Relaxed structures: CaIr2In2

A uniaxial stress strained CaIr2In2 along [001]. Positive strain is tensile. Indices refer to the conventional cell of the ordered crystal (I4/mmm). The atoms and the rest of the lattice relaxed, so that the only stress is the imposed one.

CaIr2In2 (I4/mmm), relaxed in r2SCAN (VASP):
{"group": "I4/mmm", "cell": {"a": 4.419, "c": 11.129}, "sites": [["Ca", "2a", 0, 0, 0], ["In", "4d", 0, 0.5, 0.25], ["Ir", "4e", 0, 0, 0.3916]]}

CaIr2In2 (I4/mmm), relaxed in TPSS (VASP):
{"group": "I4/mmm", "cell": {"a": 4.412, "c": 11.212}, "sites": [["Ca", "2a", 0, 0, 0], ["In", "4d", 0, 0.5, 0.25], ["Ir", "4e", 0, 0, 0.392]]}

CaIr2In2 (I4/mmm), relaxed in vdW-DF-C09 (SIESTA):
{"group": "I4/mmm", "cell": {"a": 4.363, "c": 11.327}, "sites": [["Ca", "2a", 0, 0, 0], ["In", "4d", 0, 0.5, 0.25], ["Ir", "4e", 0, 0, 0.3934]]}

CaIr2In2 (I4/mmm), +1% uniaxial strain along [001], relaxed in r2SCAN (VASP):
{"group": "I4/mmm", "cell": {"a": 4.399, "c": 11.239}, "sites": [["Ca", "2a", 0, 0, 0], ["In", "4d", 0, 0.5, 0.25], ["Ir", "4e", 0, 0, 0.3923]]}

CaIr2In2 (I4/mmm), +1% uniaxial strain along [001], relaxed in PBEsol (Quantum ESPRESSO):
{"group": "I4/mmm", "cell": {"a": 4.358, "c": 11.18}, "sites": [["Ca", "2a", 0, 0, 0], ["In", "4d", 0, 0.5, 0.25], ["Ir", "4e", 0, 0, 0.3919]]}

CaIr2In2 (I4/mmm), +1% uniaxial strain along [001], relaxed in vdW-DF-C09 (SIESTA):
{"group": "I4/mmm", "cell": {"a": 4.341, "c": 11.44}, "sites": [["Ca", "2a", 0, 0, 0], ["In", "4d", 0, 0.5, 0.25], ["Ir", "4e", 0, 0, 0.3941]]}

CaIr2In2 (I4/mmm), +2% uniaxial strain along [001], relaxed in r2SCAN (VASP):
{"group": "I4/mmm", "cell": {"a": 4.378, "c": 11.351}, "sites": [["Ca", "2a", 0, 0, 0], ["In", "4d", 0, 0.5, 0.25], ["Ir", "4e", 0, 0, 0.3929]]}

CaIr2In2 (I4/mmm), +2% uniaxial strain along [001], relaxed in PBEsol (Quantum ESPRESSO):
{"group": "I4/mmm", "cell": {"a": 4.337, "c": 11.29}, "sites": [["Ca", "2a", 0, 0, 0], ["In", "4d", 0, 0.5, 0.25], ["Ir", "4e", 0, 0, 0.3926]]}

CaIr2In2 (I4/mmm), +2% uniaxial strain along [001], relaxed in vdW-DF-C09 (SIESTA):
{"group": "I4/mmm", "cell": {"a": 4.321, "c": 11.553}, "sites": [["Ca", "2a", 0, 0, 0], ["In", "4d", 0, 0.5, 0.25], ["Ir", "4e", 0, 0, 0.3947]]}

CaIr2In2 (I4/mmm), +3% uniaxial strain along [001], relaxed in r2SCAN (VASP):
{"group": "I4/mmm", "cell": {"a": 4.358, "c": 11.462}, "sites": [["Ca", "2a", 0, 0, 0], ["In", "4d", 0, 0.5, 0.25], ["Ir", "4e", 0, 0, 0.3935]]}

CaIr2In2 (I4/mmm), +3% uniaxial strain along [001], relaxed in PBEsol (Quantum ESPRESSO):
{"group": "I4/mmm", "cell": {"a": 4.316, "c": 11.401}, "sites": [["Ca", "2a", 0, 0, 0], ["In", "4d", 0, 0.5, 0.25], ["Ir", "4e", 0, 0, 0.3932]]}

CaIr2In2 (I4/mmm), +3% uniaxial strain along [001], relaxed in TPSS (VASP):
{"group": "I4/mmm", "cell": {"a": 4.349, "c": 11.548}, "sites": [["Ca", "2a", 0, 0, 0], ["In", "4d", 0, 0.5, 0.25], ["Ir", "4e", 0, 0, 0.3938]]}

CaIr2In2 (I4/mmm), +3% uniaxial strain along [001], relaxed in vdW-DF-C09 (SIESTA):
{"group": "I4/mmm", "cell": {"a": 4.301, "c": 11.666}, "sites": [["Ca", "2a", 0, 0, 0], ["In", "4d", 0, 0.5, 0.25], ["Ir", "4e", 0, 0, 0.3953]]}

CaIr2In2 (I4/mmm), +3% uniaxial strain along [001], other dimensions held, relaxed in r2SCAN (VASP):
{"group": "I4/mmm", "cell": {"a": 4.42, "c": 11.462}, "sites": [["Ca", "2a", 0, 0, 0], ["In", "4d", 0, 0.5, 0.25], ["Ir", "4e", 0, 0, 0.393]]}

CaIr2In2 (I4/mmm), +3% uniaxial strain along [001], other dimensions held, relaxed in PBEsol (Quantum ESPRESSO):
{"group": "I4/mmm", "cell": {"a": 4.379, "c": 11.401}, "sites": [["Ca", "2a", 0, 0, 0], ["In", "4d", 0, 0.5, 0.25], ["Ir", "4e", 0, 0, 0.3927]]}

CaIr2In2 (I4/mmm), +3% uniaxial strain along [001], other dimensions held, relaxed in vdW-DF-C09 (SIESTA):
{"group": "I4/mmm", "cell": {"a": 4.363, "c": 11.666}, "sites": [["Ca", "2a", 0, 0, 0], ["In", "4d", 0, 0.5, 0.25], ["Ir", "4e", 0, 0, 0.3948]]}
